Relaxed structures from a DFT study of interstitial P in Si3N4 (P63/m)

They can include metastable forms and reference structures, such as a clean host or a free molecule. Learned potentials proposed many of the starting structures, and made any amorphous part.

A periodic cell (N48PSi36, atomic moments summing to 0.6 μB), relaxed in r2SCAN:
85
Lattice="3.8028 -6.5866 5.8122 -7.6055 0 5.8122 -3.8028 -6.5866 -5.8122" pbc="T T T"
N -2.776 -8.779 -2.184
N -6.198 -6.386 -2.171
N -2.433 -4.624 -2.174
N -1.004 -11.035 -0.724
Si -3.587 -9.258 -0.722
N -5.167 -8.547 -0.729
N -9.023 -6.784 -0.728
N -1.426 -6.799 -0.728
Si -6.215 -5.442 -0.717
Si -1.599 -5.074 -0.724
N -4.814 -4.428 -0.721
N -1.368 -1.958 -0.728
Si -0.208 -10.521 0.737
N -7.619 -8.79 0.734
N -2.778 -8.764 0.731
N -0.007 -8.805 0.723
Si -6.011 -8.126 0.731
Si -8.994 -7.738 0.725
Si -1.374 -7.745 0.728
N -6.201 -6.4 0.729
N -2.432 -4.618 0.728
Si -4.018 -3.917 0.728
N -3.799 -2.203 0.723
Si -2.213 -1.517 0.725
Si -2.428 -12.027 2.185
Si -5.388 -11.636 2.191
N -3.788 -10.973 2.185
N -1.015 -11.019 2.185
Si -3.586 -9.26 2.187
N -5.164 -8.54 2.186
N -9.026 -6.8 2.181
N -1.417 -6.793 2.184
Si -6.221 -5.457 2.182
Si 1.28 -5.474 2.179
Si -9.201 -5.075 2.189
Si -1.608 -5.07 2.18
N -7.603 -4.421 2.189
N -4.819 -4.431 2.182
N -0.02 -4.369 2.178
Si -7.389 -2.716 2.185
Si 0.196 -2.657 2.18
N -1.38 -1.957 2.181
Si -0.216 -10.511 3.637
N -7.613 -8.791 3.632
N -2.782 -8.76 3.643
N -0.014 -8.794 3.643
Si -6.007 -8.124 3.641
Si 1.578 -8.125 3.638
Si -8.989 -7.746 3.634
Si -1.383 -7.735 3.645
N -6.21 -6.398 3.638
N 1.274 -6.404 3.642
N -2.426 -4.617 3.636
Si -4.018 -3.928 3.635
N -6.56 -2.214 3.627
Si -2.213 -1.521 3.639
Si -5.173 -1.157 3.639
N -6.124 -11.04 3.667
Si -7.775 -10.51 3.677
N -3.801 -2.212 3.651
Si -5.367 -11.637 5.103
N -3.778 -10.975 5.114
Si -3.581 -9.256 5.1
N -5.161 -8.534 5.105
N -1.429 -6.783 5.103
Si -6.252 -5.446 5.085
Si 1.375 -5.443 5.087
Si -1.572 -5.052 5.084
N -7.616 -4.388 5.081
N -4.822 -4.449 5.091
N 0.018 -4.386 5.077
Si -7.394 -2.675 5.081
N -6.224 -11.211 6.548
Si -6.023 -8.12 6.544
Si -1.371 -7.741 6.546
N -6.356 -6.403 6.53
N 1.409 -6.383 6.539
N -2.34 -4.473 6.525
Si -3.985 -3.921 6.503
N -6.582 -2.19 6.54
N -2.754 -8.798 6.561
N -5.213 -8.645 8
N -1.279 -6.787 8
P -3.876 -6.293 8.002
N -4.768 -4.527 7.998

A periodic cell (N48PSi36, charge -2, atomic moments summing to 0.6 μB), relaxed in r2SCAN:
85
Lattice="3.8028 -6.5866 5.8122 -7.6055 0 5.8122 -3.8028 -6.5866 -5.8122" pbc="T T T"
N -2.789 -8.786 -2.177
N -6.209 -6.379 -2.175
N -2.405 -4.625 -2.17
N -1.032 -11.028 -0.734
Si -3.601 -9.283 -0.73
N -5.173 -8.545 -0.73
N -9.009 -6.775 -0.734
N -1.461 -6.822 -0.726
Si -6.249 -5.394 -0.734
Si -1.534 -5.088 -0.725
N -4.788 -4.457 -0.726
N -1.338 -2.01 -0.731
Si -0.22 -10.531 0.721
N -7.597 -8.757 0.741
N -2.795 -8.794 0.719
Si -6.002 -8.093 0.728
Si -1.399 -7.752 0.732
Si -8.996 -7.734 0.717
N -6.21 -6.371 0.705
N -2.402 -4.63 0.726
Si -4.005 -3.953 0.732
N -3.764 -2.238 0.733
Si -2.182 -1.549 0.716
N -0.051 -8.821 0.762
Si -2.42 -12.042 2.177
Si -5.405 -11.669 2.162
N -0.998 -11.057 2.18
N -3.809 -11.015 2.155
Si -3.575 -9.302 2.18
N -5.158 -8.565 2.177
N -9.071 -6.805 2.172
N -1.455 -6.803 2.196
Si 1.342 -5.459 2.178
Si -6.269 -5.447 2.173
Si -9.21 -5.081 2.178
Si -1.594 -5.073 2.189
N -4.813 -4.468 2.195
N -7.63 -4.394 2.161
N -0.009 -4.389 2.207
Si -7.372 -2.695 2.166
Si 0.217 -2.68 2.181
N -1.356 -1.957 2.183
N -6.253 -11.245 3.61
Si -7.835 -10.535 3.616
Si -0.197 -10.525 3.635
N -2.656 -8.935 3.582
N -7.645 -8.826 3.592
N 0.039 -8.811 3.622
Si -6.045 -8.122 3.614
Si 1.628 -8.13 3.629
Si -8.99 -7.754 3.627
Si -1.358 -7.785 3.621
N -6.469 -6.432 3.555
N 1.422 -6.404 3.638
N -2.401 -4.55 3.632
Si -4.02 -3.899 3.635
N -6.584 -2.178 3.626
N -3.798 -2.179 3.603
Si -2.209 -1.514 3.63
Si -5.19 -1.148 3.628
P -4.017 -6.781 5.05
Si -5.373 -11.604 5.076
N -3.798 -10.917 5.072
Si -3.602 -9.086 5.08
N -5.392 -8.824 5.086
N -1.26 -6.829 5.082
Si -6.054 -5.591 5.078
Si 1.362 -5.457 5.086
Si -1.618 -5.107 5.084
N -7.538 -4.462 5.088
N -0.013 -4.414 5.087
N -4.913 -4.201 5.082
Si -7.346 -2.759 5.081
N -6.247 -11.234 6.537
Si -1.345 -7.786 6.54
N 1.421 -6.409 6.537
N -2.413 -4.564 6.534
Si -4.025 -3.888 6.53
N -6.583 -2.185 6.541
N -2.658 -8.912 6.574
Si -6.058 -8.13 6.552
N -6.447 -6.436 6.603
N -5.155 -8.565 7.977
N -1.409 -6.805 7.972
N -4.839 -4.45 7.965

A periodic cell (N48PSi36, charge -3), relaxed in r2SCAN:
85
Lattice="3.8028 -6.5866 5.8122 -7.6055 0 5.8122 -3.8028 -6.5866 -5.8122" pbc="T T T"
N -2.78 -8.807 -2.16
Si -6.001 -8.061 -2.159
N -7.06 -6.595 -2.164
P -4.502 -6.355 -2.155
N -2.338 -4.405 -2.161
Si -6.148 -5.52 -0.837
N -1.001 -10.963 -0.715
Si -3.62 -9.27 -0.701
N -5.259 -8.736 -0.663
N -1.408 -6.74 -0.727
Si -1.593 -4.998 -0.721
N -1.352 -1.948 -0.71
N -9.167 -6.76 -0.63
N -4.95 -4.131 -0.639
Si -0.224 -10.411 0.743
N -2.805 -8.703 0.72
N 0.023 -8.704 0.683
Si -6.031 -8.128 0.747
Si -1.386 -7.705 0.721
N -6.179 -6.402 0.73
N -2.461 -4.605 0.729
N -7.649 -8.76 0.77
Si -9.034 -7.709 0.771
Si -4.044 -3.829 0.753
N -3.803 -2.121 0.783
Si -2.194 -1.514 0.754
N -1.137 -10.712 2.126
Si -5.375 -11.628 2.192
N -3.775 -10.979 2.19
Si -3.569 -9.276 2.191
N -5.183 -8.573 2.203
N -1.411 -6.782 2.18
N -9.037 -6.741 2.221
Si -6.216 -5.431 2.156
Si 1.396 -5.433 2.213
Si -1.61 -5.058 2.184
Si -9.185 -4.991 2.211
N -7.577 -4.361 2.194
N -4.811 -4.428 2.195
N 0.001 -4.421 2.205
Si 0.181 -2.704 2.198
Si -7.34 -2.625 2.233
N -1.443 -2.149 2.159
Si -2.338 -12.096 2.33
Si -7.804 -10.478 3.648
N -7.618 -8.753 3.641
N -2.804 -8.712 3.644
N 0.008 -8.747 3.644
Si -1.377 -7.732 3.643
N -6.192 -6.369 3.642
N -2.439 -4.673 3.647
N -6.213 -11.154 3.657
Si -0.262 -10.516 3.651
Si -6.005 -8.1 3.65
Si 1.597 -8.11 3.654
Si -9.017 -7.716 3.651
N 1.442 -6.369 3.669
Si -4.016 -3.948 3.652
N -3.782 -2.293 3.67
N -6.51 -2.131 3.661
Si -4.921 -0.988 3.661
Si -5.387 -11.626 5.128
N -3.785 -10.991 5.109
Si -3.559 -9.295 5.104
N -5.158 -8.547 5.1
N -1.413 -6.777 5.095
Si -6.229 -5.419 5.101
Si 1.419 -5.428 5.142
Si -1.584 -5.052 5.104
N -7.588 -4.36 5.117
N -4.809 -4.444 5.115
N 0.021 -4.406 5.112
Si -7.35 -2.626 5.079
N -6.235 -11.126 6.578
N -2.795 -8.739 6.554
Si -5.98 -8.081 6.552
Si -1.413 -7.709 6.556
N -6.179 -6.36 6.56
N 1.478 -6.376 6.577
N -2.427 -4.583 6.551
Si -4.015 -3.896 6.553
N -6.593 -2.191 6.589
N -5.146 -8.517 8.009
N -1.556 -6.756 7.958
N -4.811 -4.405 8.012

A periodic cell (N48PSi36, charge -2, atomic moments summing to 0.6 μB), relaxed in r2SCAN:
85
Lattice="3.8028 -6.5866 5.8122 -7.6055 0 5.8122 -3.8028 -6.5866 -5.8122" pbc="T T T"
N -2.764 -8.83 -2.163
Si -5.951 -8.054 -2.158
N -6.74 -6.412 -2.162
P -4.341 -6.424 -2.152
N -2.37 -4.457 -2.164
N -1.008 -10.97 -0.72
Si -3.615 -9.274 -0.701
N -5.263 -8.741 -0.662
N -9.092 -6.777 -0.674
N -1.396 -6.754 -0.728
Si -6.148 -5.452 -0.748
Si -1.603 -5.023 -0.718
N -1.374 -1.962 -0.712
N -4.972 -4.124 -0.639
Si -0.226 -10.418 0.731
N -2.812 -8.698 0.72
N 0.015 -8.714 0.693
Si -6.027 -8.128 0.75
Si -1.39 -7.707 0.726
N -6.163 -6.391 0.746
N -2.475 -4.617 0.728
N -7.639 -8.765 0.77
Si -9.017 -7.721 0.762
Si -4.043 -3.831 0.756
N -3.808 -2.128 0.773
Si -2.204 -1.518 0.752
N -1.156 -10.706 2.123
Si -2.335 -12.029 2.243
Si -5.371 -11.632 2.202
N -3.786 -10.963 2.169
Si -3.578 -9.259 2.189
N -5.188 -8.568 2.205
N -9.017 -6.757 2.209
N -1.413 -6.781 2.187
Si -6.211 -5.42 2.181
Si 1.39 -5.433 2.208
Si -1.616 -5.057 2.187
Si -9.197 -5.017 2.204
N -7.591 -4.372 2.2
N -4.822 -4.382 2.209
N -0.005 -4.419 2.193
Si 0.186 -2.704 2.197
Si -7.382 -2.645 2.209
N -1.45 -2.151 2.157
Si -7.808 -10.48 3.645
Si -0.28 -10.539 3.649
N -7.61 -8.76 3.642
N -0.007 -8.769 3.646
N -2.813 -8.709 3.648
Si -9.008 -7.73 3.648
Si -1.381 -7.736 3.648
N -6.182 -6.365 3.648
N -2.444 -4.645 3.65
N -6.217 -11.171 3.657
Si -6.007 -8.097 3.652
Si 1.575 -8.119 3.651
N 1.43 -6.38 3.659
Si -4.007 -3.89 3.657
N -6.565 -2.156 3.66
N -3.785 -2.2 3.667
Si -5.121 -1.114 3.661
Si -5.387 -11.632 5.12
N -3.798 -10.972 5.14
Si -3.572 -9.271 5.108
N -5.17 -8.548 5.103
N -1.411 -6.777 5.101
Si -6.221 -5.412 5.101
Si 1.409 -5.431 5.12
Si -1.591 -5.051 5.105
N -7.601 -4.372 5.116
N -4.819 -4.398 5.109
N 0.016 -4.409 5.107
Si -7.39 -2.649 5.101
Si -5.994 -8.08 6.548
N -6.25 -11.161 6.572
N -2.808 -8.713 6.566
Si -1.404 -7.707 6.562
N -6.171 -6.358 6.555
N 1.476 -6.376 6.565
N -2.435 -4.615 6.562
Si -4.012 -3.9 6.56
N -6.603 -2.173 6.576
N -5.173 -8.536 8.007
N -1.475 -6.771 8.006
N -4.817 -4.405 8.012

A periodic cell (N96PSi72, charge -3), relaxed in r2SCAN:
169
Lattice="0 13.1731 0 11.4083 6.5866 0 -3.8028 6.5866 -11.6244" pbc="T T T"
N -2.422 8.6 -10.879
N 1.003 11.041 -10.883
Si -2.212 11.646 -10.903
Si 5.422 11.68 -10.892
Si 2.422 12.034 -10.895
N -2.413 13.37 -10.889
N 5.242 13.402 -10.884
N 1.356 15.122 -10.889
Si -0.224 15.846 -10.902
Si 7.398 15.863 -10.896
N -2.791 17.552 -10.869
N -0.041 17.566 -10.871
N 4.802 17.593 -10.907
N 7.589 17.582 -10.904
Si 1.563 18.221 -10.903
Si -1.426 18.612 -10.879
Si 6.202 18.621 -10.914
N 1.431 19.948 -10.913
N 5.154 21.754 -10.904
Si 3.568 22.508 -10.896
N 3.831 11.04 -10.841
Si 3.992 17.097 -9.452
N 6.17 19.562 -9.454
Si 1.391 20.914 -9.489
Si 5.987 21.288 -9.457
N -1.442 6.39 -9.417
Si -1.592 8.119 -9.438
N 0.003 8.786 -9.445
N 2.779 8.785 -9.439
Si 0.209 10.504 -9.45
N -1.382 11.207 -9.439
N 6.235 11.217 -9.43
N 2.39 12.982 -9.437
Si -2.435 14.328 -9.445
Si 5.184 14.342 -9.431
Si 2.202 14.701 -9.442
N -1.03 15.345 -9.438
N 3.797 15.378 -9.444
N 6.582 15.368 -9.443
N 2.403 17.778 -9.434
N 7.586 21.947 -9.431
Si 7.804 23.662 -9.433
Si -1.402 5.439 -7.976
N -2.435 8.573 -7.985
Si 3.576 9.271 -7.988
N 1.015 10.997 -7.993
N 3.794 10.988 -7.98
Si -2.217 11.66 -7.99
Si 5.386 11.669 -7.985
Si 2.412 12.028 -7.993
N -2.4 13.386 -7.986
N 5.218 13.396 -7.975
N 1.368 15.16 -7.991
Si -0.219 15.857 -7.992
Si 7.388 15.862 -7.991
N -0.017 17.576 -7.98
N 4.806 17.598 -8.001
N 7.596 17.58 -8.009
Si 1.578 18.252 -7.994
Si 6.21 18.615 -8.001
N 1.404 19.975 -8.007
N 5.163 21.739 -7.995
N 8.616 24.163 -7.978
N 2.366 12.979 -6.551
N 6.192 19.57 -6.557
N -1.441 6.388 -6.523
Si 1.371 7.742 -6.549
Si -1.619 8.115 -6.523
N -0.02 8.772 -6.548
N 2.774 8.76 -6.538
Si 0.208 10.486 -6.541
Si 7.795 10.507 -6.527
N -1.365 11.212 -6.55
N 6.21 11.195 -6.543
Si 5.195 14.333 -6.492
Si 2.21 14.705 -6.536
N -1.023 15.363 -6.536
N 3.804 15.376 -6.541
N 6.582 15.381 -6.545
Si 4.005 17.096 -6.54
N 2.413 17.794 -6.544
Si 8.985 20.927 -6.534
Si 6.002 21.289 -6.543
N 7.599 21.961 -6.533
N -0.019 4.408 -5.08
Si 1.587 5.063 -5.08
Si -1.406 5.445 -5.064
N 1.387 6.786 -5.099
N 5.158 8.537 -5.095
Si 3.578 9.265 -5.077
N 1.014 10.969 -5.105
N 3.765 10.985 -5.097
N 8.603 11.002 -5.072
Si 5.369 11.638 -5.075
Si 2.378 12.029 -5.091
N 5.238 13.367 -5.068
N 1.381 15.19 -5.096
N 8.959 15.171 -5.075
Si -0.209 15.862 -5.081
Si 7.373 15.922 -5.085
N 4.803 17.631 -5.107
N 7.634 17.626 -5.146
Si 9.227 18.263 -5.087
Si 6.225 18.62 -5.097
N 9.045 19.985 -5.088
N 6.141 11.015 -3.679
N 2.24 12.982 -3.697
N 6.465 15.623 -3.703
N -1.006 2.18 -3.629
N 2.433 4.609 -3.638
N 6.211 6.379 -3.645
Si 1.366 7.735 -3.638
Si 6.011 8.1 -3.636
N 2.788 8.708 -3.642
N 0.012 8.798 -3.641
N 7.615 8.753 -3.635
Si 0.259 10.53 -3.597
Si 7.772 10.474 -3.63
N 9.985 12.997 -3.623
Si 2.233 14.701 -3.641
Si 9.815 14.746 -3.616
N 3.828 15.354 -3.642
Si 4.043 17.054 -3.635
N 10.064 17.817 -3.64
Si 9.006 20.91 -3.622
Si 5.263 14.233 -3.49
Si -0.193 2.682 -2.177
N -0.014 4.406 -2.178
N 4.798 4.46 -2.181
Si 1.597 5.057 -2.179
Si 6.236 5.425 -2.183
N 1.396 6.785 -2.181
N 5.166 8.479 -2.18
Si 3.586 9.2 -2.177
N 3.818 10.857 -2.174
N 8.619 10.944 -2.176
N 1.094 11.023 -2.175
Si 5.394 11.697 -2.177
Si 9.992 12.028 -2.179
Si 2.687 12.171 -2.174
N 4.323 13.158 -2.178
P 6.916 13.383 -2.178
N 1.392 15.168 -2.176
N 9.068 15.338 -2.177
Si 7.343 15.817 -2.179
N 7.618 17.582 -2.181
Si 9.205 18.222 -2.178
N 9.044 19.963 -2.175
Si 5.263 14.231 -0.866
Si 0.257 10.53 -0.755
Si 4.044 3.878 -0.726
N 2.434 4.609 -0.722
N 6.211 6.38 -0.723
Si 1.365 7.734 -0.724
Si 9.006 7.738 -0.728
Si 6.012 8.1 -0.724
N 2.788 8.706 -0.713
N 0.011 8.797 -0.714
N 7.616 8.755 -0.719
N 10.402 8.768 -0.723
Si 7.772 10.476 -0.722
N 6.14 11.013 -0.675
N 9.988 12.996 -0.735
Si 2.233 14.701 -0.71
Si 9.814 14.745 -0.738
N 3.829 15.351 -0.717
N 6.464 15.624 -0.656
N 10.062 17.818 -0.715
N 2.243 12.982 -0.648

A periodic cell (N96PSi72, charge -1), relaxed in r2SCAN:
169
Lattice="0 13.1731 0 11.4083 6.5866 0 -3.8028 6.5866 -11.6244" pbc="T T T"
N -2.409 8.57 -10.873
N 1.026 11.006 -10.881
N 3.806 10.986 -10.894
Si -2.201 11.672 -10.889
Si 5.396 11.663 -10.902
Si 2.422 12.025 -10.89
N -2.41 13.394 -10.89
N 5.207 13.384 -10.896
N 1.372 15.152 -10.902
Si 7.409 15.846 -10.889
Si -0.214 15.856 -10.904
N -2.786 17.6 -10.904
N -0.003 17.576 -10.897
N 4.826 17.592 -10.898
N 7.616 17.568 -10.894
Si 1.593 18.246 -10.894
Si -1.384 18.627 -10.906
Si 6.233 18.608 -10.898
N 1.423 19.968 -10.886
N 5.183 21.737 -10.893
Si 3.6 22.443 -10.895
Si 2.216 14.701 -9.454
N 3.808 15.375 -9.459
Si 7.817 23.683 -9.45
N -1.406 6.387 -9.44
Si -1.585 8.114 -9.429
N 0.005 8.792 -9.424
N 2.789 8.771 -9.443
Si 0.216 10.509 -9.433
N -1.366 11.221 -9.433
N 6.233 11.211 -9.449
N 2.398 12.977 -9.44
Si -2.424 14.34 -9.444
Si 5.189 14.336 -9.446
N -1.018 15.355 -9.45
N 6.594 15.354 -9.438
Si 4.017 17.091 -9.447
N 2.431 17.794 -9.445
N 6.2 19.562 -9.446
Si 1.384 20.926 -9.441
Si 6.017 21.287 -9.443
N 7.606 21.968 -9.442
Si -1.376 5.434 -7.99
N -2.424 8.567 -7.983
Si 3.591 9.272 -7.989
N 1.02 11.012 -7.978
N 3.8 10.99 -7.989
Si -2.208 11.666 -7.984
Si 5.395 11.661 -7.996
Si 2.419 12.04 -7.976
N -2.396 13.39 -7.993
N 5.223 13.382 -7.998
N 1.384 15.152 -8.012
Si -0.202 15.846 -8.002
Si 7.401 15.857 -7.986
N 0.007 17.566 -7.988
N 4.827 17.591 -8
N 7.609 17.574 -7.99
Si 1.6 18.253 -7.991
Si 6.224 18.611 -7.992
N 1.4 19.976 -7.993
N 5.176 21.739 -7.993
N 8.626 24.177 -7.995
Si 2.242 14.736 -6.551
N -1.022 15.343 -6.551
N 3.838 15.379 -6.584
N -1.42 6.388 -6.54
Si 1.375 7.748 -6.536
Si -1.598 8.113 -6.53
N -0.007 8.791 -6.533
N 2.784 8.759 -6.541
Si 0.213 10.509 -6.525
Si 7.815 10.504 -6.543
N -1.374 11.217 -6.529
N 6.235 11.211 -6.545
N 2.391 12.993 -6.523
Si 5.198 14.33 -6.543
N 6.599 15.344 -6.542
Si 4.018 17.095 -6.541
N 2.449 17.833 -6.55
N 6.177 19.555 -6.54
Si 8.972 20.915 -6.535
Si 6.01 21.279 -6.54
N 7.6 21.964 -6.545
N 1.479 15.379 -5.175
N -0.013 4.42 -5.09
Si 1.599 5.071 -5.086
Si -1.393 5.445 -5.083
N 1.4 6.8 -5.089
N 5.178 8.553 -5.088
Si 3.592 9.256 -5.086
N 1.041 10.974 -5.076
N 3.816 10.964 -5.107
N 8.623 10.992 -5.084
Si 5.395 11.662 -5.091
Si 2.443 12.02 -5.075
N 5.224 13.381 -5.095
N 8.968 15.134 -5.08
Si 7.38 15.838 -5.076
Si -0.166 15.878 -5.144
N 4.811 17.572 -5.08
N 7.583 17.554 -5.088
Si 9.175 18.226 -5.079
Si 6.205 18.598 -5.085
N 8.903 19.951 -5.1
N 2.437 4.667 -3.634
N 6.177 6.377 -3.633
Si 1.38 7.733 -3.626
Si 6.008 8.099 -3.634
N 0 8.774 -3.63
N 2.789 8.75 -3.632
N 7.6 8.792 -3.638
Si 0.2 10.492 -3.633
Si 7.802 10.507 -3.632
N 6.223 11.21 -3.632
N 2.59 12.935 -3.624
N 9.979 12.973 -3.63
Si 5.118 14.332 -3.631
Si 2.034 14.652 -3.622
Si 9.811 14.701 -3.627
N -0.983 15.324 -3.643
N 3.738 15.346 -3.638
N 6.56 15.336 -3.63
Si 3.981 17.047 -3.63
N 9.962 17.677 -3.63
Si 8.944 20.878 -3.635
P 0.036 13.607 -3.49
N -0.017 4.392 -2.174
Si 1.592 5.045 -2.17
Si 6.207 5.427 -2.178
N 1.393 6.787 -2.172
N 8.864 6.781 -2.164
N 5.178 8.551 -2.181
Si 3.592 9.253 -2.178
N 1.04 10.978 -2.188
N 3.818 10.96 -2.151
N 8.618 10.996 -2.182
Si 5.396 11.662 -2.172
Si 2.45 12.019 -2.177
Si 10.024 12.018 -2.18
N 5.224 13.383 -2.167
N 8.969 15.136 -2.175
Si 7.381 15.837 -2.183
N 4.813 17.573 -2.181
N 7.582 17.552 -2.173
Si 9.172 18.231 -2.183
Si -0.143 2.647 -2.128
N 1.553 15.466 -2.075
Si 4.021 3.926 -0.717
N 2.458 4.673 -0.701
N 6.173 6.38 -0.72
Si 1.372 7.743 -0.729
Si 8.97 7.743 -0.728
Si 6.009 8.105 -0.729
N -0.008 8.792 -0.726
N 2.781 8.757 -0.726
N 7.596 8.791 -0.72
N 10.386 8.754 -0.709
Si 0.211 10.511 -0.737
Si 7.816 10.503 -0.724
N 6.236 11.211 -0.72
N 2.397 12.998 -0.733
N 9.992 12.97 -0.725
Si 5.208 14.329 -0.716
Si 2.261 14.748 -0.706
Si 9.811 14.695 -0.727
N 6.608 15.342 -0.716
N 3.856 15.382 -0.667
N 10.031 17.803 -0.734

A periodic cell (N96PSi72, charge +1, atomic moments summing to 1.1 μB), relaxed in r2SCAN:
169
Lattice="0 13.1731 0 11.4083 6.5866 0 -3.8028 6.5866 -11.6244" pbc="T T T"
N -2.422 8.553 -10.891
N 1.018 10.998 -10.896
N 3.805 10.977 -10.898
Si -2.21 11.654 -10.897
Si 5.395 11.652 -10.894
Si 2.422 12.015 -10.895
N -2.399 13.378 -10.9
N 5.214 13.378 -10.896
N 1.373 15.144 -10.9
Si -0.211 15.849 -10.902
Si 7.401 15.839 -10.883
N -2.785 17.587 -10.902
N 0 17.566 -10.898
N 4.825 17.576 -10.899
N 7.606 17.555 -10.906
Si 1.594 18.24 -10.896
Si -1.382 18.605 -10.896
Si 6.225 18.6 -10.899
N 1.411 19.963 -10.894
N 5.182 21.73 -10.897
Si 3.596 22.432 -10.895
Si 2.213 14.689 -9.452
N -1.408 6.377 -9.442
Si -1.585 8.102 -9.437
N 0.003 8.783 -9.441
N 2.785 8.762 -9.444
Si 0.211 10.499 -9.443
N -1.376 11.203 -9.444
N 6.233 11.203 -9.445
N 2.396 12.966 -9.443
Si -2.422 14.328 -9.449
Si 5.185 14.327 -9.441
N -1.017 15.346 -9.449
N 6.591 15.344 -9.439
N 3.804 15.365 -9.448
Si 4.013 17.082 -9.444
N 2.429 17.787 -9.445
N 6.199 19.55 -9.449
Si 1.384 20.914 -9.443
Si 6.015 21.276 -9.445
N 7.607 21.953 -9.445
Si 7.816 23.669 -9.448
Si -1.381 5.427 -7.99
N -2.423 8.558 -7.989
Si 3.593 9.262 -7.993
N 1.016 11.003 -7.987
N 3.804 10.979 -7.988
Si -2.212 11.654 -7.994
Si 5.397 11.652 -7.992
Si 2.421 12.018 -7.991
N -2.391 13.38 -7.994
N 5.213 13.376 -7.992
N 1.378 15.139 -7.997
Si -0.206 15.841 -8.005
Si 7.4 15.845 -7.987
N 0 17.557 -7.982
N 4.822 17.582 -7.993
N 7.607 17.562 -7.992
Si 1.593 18.24 -7.993
Si 6.224 18.602 -7.996
N 1.406 19.963 -7.99
N 5.178 21.73 -7.993
N 8.628 24.163 -7.992
Si 2.233 14.697 -6.557
N -1.412 6.379 -6.536
Si 1.381 7.743 -6.541
Si -1.589 8.107 -6.538
N 0.001 8.788 -6.531
N 2.781 8.764 -6.541
Si 0.212 10.504 -6.535
Si 7.817 10.494 -6.543
N -1.376 11.209 -6.533
N 6.239 11.204 -6.538
N 2.392 12.971 -6.532
Si 5.194 14.325 -6.542
N -1.011 15.328 -6.536
N 6.592 15.341 -6.539
N 3.816 15.368 -6.545
Si 4.015 17.087 -6.541
N 2.427 17.788 -6.54
N 6.195 19.551 -6.543
Si 8.97 20.909 -6.548
Si 6.007 21.273 -6.543
N 7.601 21.953 -6.536
N -0.004 4.401 -5.068
Si 1.605 5.074 -5.086
Si -1.392 5.44 -5.084
N 1.412 6.791 -5.088
N 5.17 8.55 -5.09
Si 3.589 9.257 -5.09
N 1.02 11.01 -5.071
N 3.814 10.969 -5.091
N 8.638 10.971 -5.082
Si 5.399 11.657 -5.089
Si 2.45 12.014 -5.088
N 5.217 13.378 -5.089
N 8.981 15.139 -5.086
N 1.421 15.205 -5.098
Si 7.391 15.83 -5.084
Si -0.173 15.883 -5.144
N 7.584 17.547 -5.087
N 4.816 17.593 -5.087
Si 9.168 18.199 -5.092
Si 6.217 18.605 -5.092
N 8.94 19.944 -5.091
N 2.43 4.617 -3.633
N 6.207 6.382 -3.633
Si 1.388 7.733 -3.634
Si 5.982 8.102 -3.634
N 0.003 8.764 -3.632
N 2.782 8.762 -3.634
N 7.575 8.804 -3.633
Si 0.21 10.464 -3.632
Si 7.804 10.519 -3.632
N 6.232 11.217 -3.632
N 2.506 12.976 -3.632
N 9.985 12.967 -3.632
P -0.117 13.502 -3.631
Si 5.194 14.319 -3.631
Si 2.256 14.713 -3.632
Si 9.811 14.693 -3.631
N -0.941 15.198 -3.632
N 6.595 15.332 -3.63
N 3.829 15.38 -3.632
Si 4.02 17.096 -3.632
N 9.991 17.71 -3.631
Si 8.852 20.87 -3.633
N -0.004 4.4 -2.195
Si 1.605 5.074 -2.179
Si 6.217 5.431 -2.174
N 1.411 6.791 -2.178
N 5.17 8.55 -2.178
Si 3.589 9.257 -2.178
N 1.021 11.009 -2.194
N 3.813 10.969 -2.173
N 8.638 10.971 -2.183
Si 5.399 11.657 -2.174
Si 2.45 12.014 -2.176
Si 10.016 12.027 -2.179
N 5.217 13.378 -2.173
N 8.981 15.139 -2.176
N 1.422 15.206 -2.166
Si 7.391 15.829 -2.176
N 7.584 17.547 -2.177
N 4.816 17.593 -2.178
Si 9.167 18.199 -2.171
N 8.939 19.944 -2.174
Si -0.173 2.71 -2.12
Si 4.015 3.915 -0.724
N 2.426 4.614 -0.725
N 6.194 6.379 -0.723
Si 1.38 7.743 -0.726
Si 8.971 7.735 -0.717
Si 6.008 8.1 -0.726
N 10.398 8.739 -0.727
N 0.001 8.787 -0.733
N 2.78 8.764 -0.728
N 7.601 8.779 -0.731
Si 0.212 10.504 -0.73
Si 7.816 10.493 -0.722
N 6.238 11.204 -0.726
N 2.392 12.97 -0.731
N 9.997 12.966 -0.728
Si 5.194 14.325 -0.72
Si 2.235 14.696 -0.707
Si 9.818 14.693 -0.723
N 6.592 15.342 -0.72
N 3.816 15.369 -0.72
N 10.033 17.796 -0.731
